Relaxed structures from a DFT study of Sr on Sn's site in SnO2 (P42/mnm)

They can include metastable forms and reference structures, such as a clean host or a free molecule. Learned potentials proposed many of the starting structures, and made any amorphous part.

A periodic cell (O48Sn23Sr, charge +2, net moment 2 μB), relaxed in DD-RSH-CAM:
72
Lattice="9.5187 0 0 0 9.5187 0 0 0 9.6027" pbc="T T T"
O 3.183 3.182 0.005
O 1.439 6.24 0.001
O 1.715 0.287 0.897
O 3.891 0.981 1.597
Sn 7.108 2.439 1.65
O 0.926 3.767 1.578
O 5.617 3.799 1.565
O 3.815 5.556 1.619
O 8.583 5.609 1.593
Sn 2.493 7.029 1.566
Sn 7.098 7.068 1.589
O 5.687 8.6 1.604
O 1.199 8.874 1.617
O 8.546 1.094 1.841
Sn 2.481 2.464 1.752
O 1.436 6.249 3.129
O 3.329 8.036 3.14
O 8.114 8.053 3.148
O 1.475 1.505 3.235
O 6.163 1.51 3.237
Sn 4.839 4.752 3.223
Sn 9.498 4.759 3.202
O 6.238 6.225 3.204
Sn 4.785 9.513 3.205
Sn 9.414 0.132 3.266
O 3.361 3.335 3.279
O 7.991 3.378 3.255
O 3.846 5.716 4.743
Sn 2.393 7.136 4.745
O 0.957 8.616 4.673
O 3.82 0.888 4.792
Sn 2.389 2.377 4.8
Sn 7.103 2.394 4.828
O 0.923 3.845 4.79
O 5.697 3.893 4.839
O 8.619 5.711 4.801
Sn 7.192 7.179 4.791
O 5.721 8.613 4.792
O 8.587 0.94 4.871
O 3.342 3.371 6.305
Sn 0.125 9.418 6.3
O 1.516 1.479 6.401
O 6.105 1.534 6.409
O 8.032 3.334 6.411
Sn 0.012 4.766 6.382
Sn 4.726 4.876 6.36
O 1.464 6.222 6.355
O 6.216 6.242 6.382
O 3.318 8.038 6.354
O 8.081 8.067 6.424
Sn 4.754 9.5 6.388
O 8.582 1.284 7.499
Sn 2.522 2.492 7.847
O 0.978 8.649 7.887
O 3.797 0.923 8.036
Sn 6.966 2.533 7.981
O 0.944 3.766 8.015
O 5.521 3.866 7.992
O 3.737 5.649 7.99
O 8.597 5.61 7.981
Sn 7.101 7.06 7.992
Sn 2.339 7.183 7.965
O 5.681 8.606 7.983
Sr 9.028 0.232 9.443
O 6.33 1.39 9.565
O 8.058 3.26 9.577
Sn 4.685 4.77 9.591
Sn 9.515 4.752 9.595
O 6.127 6.142 9.589
O 7.958 7.836 9.594
O 3.365 7.984 9.592
Sn 4.79 9.49 9.601

A periodic cell (O48Sn23Sr, charge +4, net moment 2 μB), relaxed in DD-RSH-CAM:
72
Lattice="9.5187 0 0 0 9.5187 0 0 0 9.6027" pbc="T T T"
Sn 4.768 0.097 0.032
O 1.558 1.567 0.015
O 3.311 3.331 0.031
O 8.126 3.254 0.039
Sn 4.823 4.677 0.013
Sn 9.51 4.811 0.017
O 6.153 6.212 0.018
O 1.46 6.36 0.003
O 3.192 8.2 0.047
O 6.295 1.46 0.059
O 9.261 0.262 1.437
O 3.82 0.997 1.615
Sn 7.049 2.552 1.603
O 0.948 3.934 1.61
O 3.847 5.667 1.579
O 8.572 5.731 1.602
Sn 2.446 7.052 1.641
O 5.651 8.617 1.59
Sn 2.408 2.495 1.71
O 5.636 3.899 1.668
Sn 7.027 7.102 1.68
O 0.896 8.841 1.761
O 6.285 1.456 3.137
Sn 4.759 0.056 3.201
O 8.105 3.272 3.172
Sn 9.511 4.809 3.231
O 6.137 6.237 3.247
O 1.433 6.314 3.228
O 3.277 8.115 3.153
O 8.017 8.082 3.227
O 1.383 1.56 3.253
O 3.278 3.361 3.281
Sn 4.678 4.822 3.25
Sn 9.49 0.018 3.376
O 3.804 0.937 4.801
O 8.509 0.984 4.782
Sn 2.321 2.389 4.842
Sn 7.076 2.422 4.781
O 5.665 3.852 4.755
O 8.534 5.693 4.807
Sn 7.086 7.175 4.804
Sn 2.438 7.253 4.777
O 5.636 8.637 4.796
O 0.921 3.948 4.875
O 3.772 5.702 4.867
O 0.926 8.673 4.872
Sn 9.351 0.083 6.319
Sn 4.755 0.064 6.404
O 6.2 1.482 6.399
O 3.318 3.315 6.374
O 8.013 3.281 6.396
Sn 4.823 4.673 6.382
Sn 9.365 4.749 6.419
O 6.159 6.191 6.366
O 1.278 6.468 6.423
O 3.383 8.029 6.422
O 7.957 8.081 6.415
O 1.436 1.446 6.477
O 0.949 7.604 7.251
O 8.614 0.86 7.943
Sn 6.976 7.079 7.949
O 3.781 0.948 8.043
Sn 7.202 2.31 8.011
Sn 2.428 2.529 7.963
O 5.729 3.783 8.016
O 0.93 3.947 8
O 3.898 5.537 8.002
O 8.522 5.698 8.04
O 5.602 8.6 8.046
Sn 2.755 7.064 8.071
Sr 0.579 8.962 9.143
O 7.991 7.921 9.589

A periodic cell (O48Sn23Sr, charge +1, net moment 1 μB), relaxed in DD-RSH-CAM:
72
Lattice="9.5187 0 0 0 9.5187 0 0 0 9.6027" pbc="T T T"
O 3.162 3.16 0.016
Sn 0.013 4.75 0.004
Sn 4.631 4.766 0.001
O 1.435 6.268 0.008
Sn 4.795 9.503 0.011
O 1.637 0.605 0.783
O 4.016 0.995 1.629
O 0.921 3.747 1.584
O 5.598 3.813 1.567
O 3.788 5.626 1.614
O 8.58 5.597 1.597
Sn 7.082 7.037 1.584
Sn 2.452 7.157 1.563
O 5.698 8.57 1.603
O 1.202 9.001 1.58
Sn 2.417 2.3 1.725
Sn 7.095 2.449 1.653
O 8.51 1.111 1.859
O 1.427 6.288 3.113
O 8.109 8.034 3.137
Sn 9.445 0.105 3.218
O 3.317 3.302 3.228
Sn 4.775 4.744 3.208
Sn 0.006 4.751 3.191
O 6.219 6.202 3.212
O 3.349 8.051 3.168
Sn 4.814 9.512 3.215
O 1.457 1.487 3.313
O 6.177 1.515 3.255
O 7.98 3.405 3.26
O 3.816 5.697 4.75
Sn 2.385 7.142 4.746
O 0.939 8.592 4.677
O 3.845 0.897 4.808
O 8.586 0.924 4.844
Sn 2.408 2.386 4.806
Sn 7.113 2.396 4.822
O 0.931 3.852 4.795
O 5.658 3.874 4.825
O 8.63 5.71 4.794
Sn 7.194 7.163 4.78
O 5.734 8.606 4.802
O 3.33 3.364 6.328
Sn 0.101 9.421 6.283
O 1.51 1.476 6.404
O 6.131 1.528 6.415
O 8.014 3.357 6.404
Sn 0.018 4.767 6.382
Sn 4.721 4.857 6.361
O 1.467 6.215 6.354
O 6.214 6.223 6.376
O 3.332 8.032 6.353
O 8.064 8.054 6.423
Sn 4.766 9.5 6.394
O 8.597 1.276 7.529
O 0.963 8.623 7.841
Sn 2.507 2.461 7.863
O 3.821 0.925 8.027
Sn 6.976 2.539 7.986
O 0.938 3.761 8.016
O 5.508 3.859 8
O 8.603 5.605 7.982
O 3.726 5.652 7.986
Sn 7.091 7.044 7.999
Sn 2.335 7.19 7.962
O 5.689 8.603 7.99
Sr 9.071 0.176 9.485
O 6.336 1.395 9.562
O 8.044 3.284 9.58
O 6.099 6.122 9.582
O 7.96 7.782 9.597
O 3.355 8.028 9.572

A periodic cell (O48Sn23Sr, charge +3, net moment 1 μB), relaxed in DD-RSH-CAM:
72
Lattice="9.5187 0 0 0 9.5187 0 0 0 9.6027" pbc="T T T"
Sn 4.781 0.094 0.032
O 1.536 1.573 0.022
O 8.105 3.268 0.045
O 3.353 3.356 0.019
Sn 9.516 4.806 0.016
O 6.132 6.181 0.012
O 1.476 6.366 0.026
O 7.983 7.95 0
O 6.29 1.476 0.062
O 3.182 8.203 0.078
O 9.217 0.291 1.437
O 3.859 0.992 1.633
Sn 2.377 2.436 1.605
Sn 7.043 2.558 1.603
O 0.968 3.954 1.621
O 3.884 5.64 1.594
O 8.581 5.691 1.627
Sn 2.511 6.989 1.64
Sn 7.099 7.144 1.589
O 5.629 8.602 1.605
O 5.64 3.892 1.676
O 0.669 8.936 1.72
O 6.302 1.451 3.143
O 3.23 8.139 3.142
Sn 4.769 0.049 3.195
O 1.351 1.505 3.248
O 3.259 3.323 3.236
O 8.112 3.252 3.175
Sn 4.698 4.803 3.245
Sn 9.517 4.798 3.22
O 1.422 6.348 3.215
O 6.179 6.253 3.206
O 8.055 8.133 3.234
Sn 9.48 0.035 3.497
O 3.808 0.927 4.795
O 8.487 1.018 4.826
Sn 2.344 2.393 4.836
Sn 7.059 2.439 4.783
O 5.651 3.863 4.766
O 3.776 5.699 4.847
O 8.549 5.689 4.801
Sn 2.442 7.248 4.78
Sn 7.083 7.154 4.804
O 5.637 8.624 4.79
O 0.932 3.937 4.861
O 0.938 8.659 4.912
Sn 9.333 0.103 6.333
Sn 4.767 0.056 6.408
O 6.198 1.488 6.386
O 3.299 3.294 6.413
O 8.007 3.29 6.38
Sn 4.809 4.691 6.399
Sn 9.382 4.737 6.42
O 6.184 6.209 6.408
O 1.286 6.46 6.411
O 3.385 8.019 6.416
O 7.98 8.093 6.398
O 1.425 1.416 6.46
O 0.966 7.577 7.257
O 8.583 0.898 7.921
O 3.826 0.932 8.019
Sn 7.191 2.33 8.008
Sn 2.378 2.446 8.043
O 5.734 3.78 7.997
O 0.944 3.96 7.991
O 3.886 5.553 7.999
O 8.535 5.653 8.019
Sn 7.067 7.131 8.032
O 5.576 8.577 8.038
Sn 2.768 7.087 8.088
Sr 0.53 9.004 9.079
Sn 4.841 4.667 9.6

A periodic cell (O48Sn23Sr, charge +1, net moment 1 μB), relaxed in HSE06:
72
Lattice="9.5187 0 0 0 9.5187 0 0 0 9.6027" pbc="T T T"
O 3.178 3.17 0.016
Sn 0.009 4.738 0.005
Sn 4.624 4.777 0.003
O 1.417 6.269 0.005
O 8.005 7.796 0.002
Sn 4.791 9.489 0.019
O 1.627 0.62 0.726
O 1.19 9.007 1.52
O 4.014 0.991 1.628
O 0.922 3.74 1.586
O 5.596 3.816 1.562
O 3.773 5.632 1.623
O 8.571 5.58 1.599
Sn 7.101 7.039 1.583
Sn 2.426 7.16 1.56
O 5.702 8.556 1.609
Sn 2.417 2.296 1.712
Sn 7.089 2.451 1.659
O 8.496 1.095 1.858
O 1.397 6.298 3.12
O 8.134 8.011 3.139
Sn 9.455 0.087 3.201
O 6.152 1.515 3.248
O 3.326 3.303 3.221
Sn 0.005 4.738 3.196
Sn 4.781 4.749 3.209
O 6.224 6.203 3.219
O 3.335 8.053 3.166
Sn 4.809 9.496 3.213
O 1.456 1.477 3.303
O 7.972 3.401 3.27
O 0.935 8.605 4.696
O 3.842 0.88 4.805
O 8.564 0.918 4.814
Sn 2.424 2.378 4.795
Sn 7.098 2.364 4.815
O 0.948 3.845 4.797
O 5.678 3.879 4.839
O 3.809 5.699 4.75
O 8.627 5.682 4.816
Sn 2.375 7.152 4.75
Sn 7.206 7.157 4.79
O 5.746 8.602 4.802
O 3.338 3.361 6.332
Sn 0.077 9.478 6.3
O 1.542 1.466 6.392
O 6.102 1.532 6.413
O 8.058 3.299 6.416
Sn 0.057 4.762 6.394
Sn 4.718 4.866 6.372
O 1.468 6.222 6.36
O 6.221 6.222 6.384
O 3.337 8.027 6.359
O 8.071 8.067 6.429
Sn 4.768 9.486 6.398
O 8.611 1.404 7.474
Sn 2.511 2.446 7.875
O 0.948 8.659 7.862
O 3.822 0.912 8.034
Sn 6.957 2.502 8.008
O 0.956 3.762 8.023
O 5.515 3.857 8.006
O 8.6 5.588 7.977
O 3.712 5.661 7.991
Sn 7.114 7.053 8.006
Sn 2.315 7.213 7.97
O 5.707 8.604 7.997
Sr 9.014 0.264 9.433
O 6.331 1.373 9.585
O 8.046 3.265 9.588
O 6.111 6.129 9.583
O 3.361 8.015 9.572

A periodic cell (O48Sn23Sr, charge +1, net moment 1 μB), relaxed in DD-RSH-CAM:
72
Lattice="9.5187 0 0 0 9.5187 0 0 0 9.6027" pbc="T T T"
O 3.165 3.163 0.003
O 1.443 6.244 0.009
O 1.758 0.334 0.898
O 3.9 0.984 1.605
Sn 7.106 2.436 1.633
O 0.93 3.773 1.581
O 5.608 3.8 1.574
O 3.824 5.551 1.591
O 8.586 5.619 1.587
Sn 2.513 7.029 1.561
Sn 7.08 7.053 1.581
O 5.672 8.587 1.6
O 1.269 8.914 1.648
Sn 2.463 2.446 1.752
O 8.569 1.125 1.879
O 1.437 6.27 3.121
O 3.327 8.04 3.149
O 8.104 8.062 3.134
O 1.476 1.503 3.249
O 6.163 1.513 3.226
O 7.967 3.413 3.235
Sn 4.803 4.767 3.217
Sn 9.498 4.765 3.191
O 6.225 6.224 3.203
Sn 4.79 9.518 3.205
Sn 9.405 0.142 3.308
O 3.335 3.341 3.269
O 0.907 8.649 4.744
O 3.818 0.892 4.785
Sn 2.387 2.383 4.802
Sn 7.091 2.427 4.813
O 0.913 3.849 4.779
O 5.649 3.886 4.806
O 3.826 5.722 4.75
O 8.636 5.742 4.771
Sn 2.36 7.165 4.76
Sn 7.189 7.179 4.782
O 5.717 8.61 4.783
O 8.552 0.982 4.865
O 3.337 3.37 6.307
O 7.939 3.465 6.35
O 1.527 1.493 6.396
O 6.095 1.536 6.373
Sn 4.743 4.846 6.364
Sn 9.505 4.771 6.369
O 1.465 6.205 6.353
O 6.206 6.229 6.365
O 3.337 8.031 6.353
O 8.056 8.039 6.411
Sn 0.018 9.515 6.389
Sn 4.757 9.51 6.382
O 8.542 1.172 7.614
Sn 2.504 2.49 7.841
Sn 7.091 2.451 7.934
O 0.994 8.629 7.864
O 3.788 0.924 8.029
O 0.937 3.78 8.002
O 5.568 3.807 7.981
O 3.75 5.629 7.991
O 8.607 5.633 7.983
Sn 7.088 7.059 7.978
Sn 2.34 7.182 7.958
O 5.67 8.605 7.979
Sr 9.055 0.159 9.498
O 6.307 1.406 9.585
O 8.059 3.28 9.586
Sn 4.716 4.72 9.567
Sn 9.511 4.752 9.587
O 6.116 6.127 9.578
O 7.927 7.8 9.592
O 3.373 7.988 9.59
Sn 4.795 9.508 9.594

A periodic cell (O48Sn23Sr), relaxed in r2SCAN:
72
Lattice="9.5187 0 0 0 9.5187 0 0 0 9.6027" pbc="T T T"
O 3.175 3.16 0.014
Sn 0.013 4.753 0.001
O 1.429 6.268 0.013
O 8.005 7.774 -0.001
Sn 4.82 9.509 0.015
O 1.687 0.6 0.738
O 4.039 1.016 1.632
Sn 7.095 2.444 1.639
O 0.942 3.744 1.577
O 5.593 3.81 1.568
O 3.774 5.617 1.601
O 8.586 5.601 1.601
Sn 7.093 7.025 1.573
Sn 2.457 7.167 1.559
O 5.713 8.556 1.611
O 1.258 8.998 1.581
Sn 2.426 2.299 1.724
O 8.532 1.117 1.876
O 1.407 6.31 3.112
O 8.133 8.02 3.118
Sn 9.46 0.085 3.236
O 6.162 1.526 3.248
O 3.313 3.316 3.228
O 7.972 3.437 3.241
Sn 0.025 4.742 3.189
Sn 4.758 4.76 3.207
O 6.212 6.205 3.213
O 3.367 8.046 3.181
Sn 4.824 9.511 3.217
O 1.453 1.479 3.312
O 0.92 8.607 4.74
O 3.825 0.876 4.801
O 8.556 0.947 4.824
Sn 2.421 2.38 4.813
Sn 7.116 2.416 4.814
O 0.949 3.84 4.794
O 5.64 3.863 4.803
O 3.793 5.696 4.761
O 8.665 5.736 4.774
Sn 2.365 7.16 4.767
Sn 7.206 7.156 4.776
O 5.754 8.6 4.799
O 3.334 3.348 6.35
O 1.516 1.45 6.392
O 6.087 1.545 6.379
O 7.926 3.501 6.351
Sn 0.007 4.761 6.379
Sn 4.739 4.825 6.375
O 1.475 6.187 6.365
O 6.208 6.218 6.368
O 3.369 8.015 6.36
O 8.07 8.028 6.416
Sn 0.01 9.506 6.366
Sn 4.78 9.5 6.395
O 8.555 1.202 7.582
Sn 2.473 2.418 7.878
Sn 7.089 2.465 7.943
O 0.983 8.63 7.872
O 3.809 0.901 8.039
O 0.935 3.756 8.021
O 5.55 3.8 8.001
O 3.717 5.631 7.991
O 8.616 5.63 7.986
Sn 7.106 7.054 7.995
Sn 2.34 7.19 7.967
O 5.711 8.6 7.992
Sr 9.074 0.184 9.491
O 6.327 1.403 9.579
O 8.063 3.291 9.591
Sn 4.648 4.723 9.586
O 6.103 6.114 9.573
O 3.394 8.018 9.567
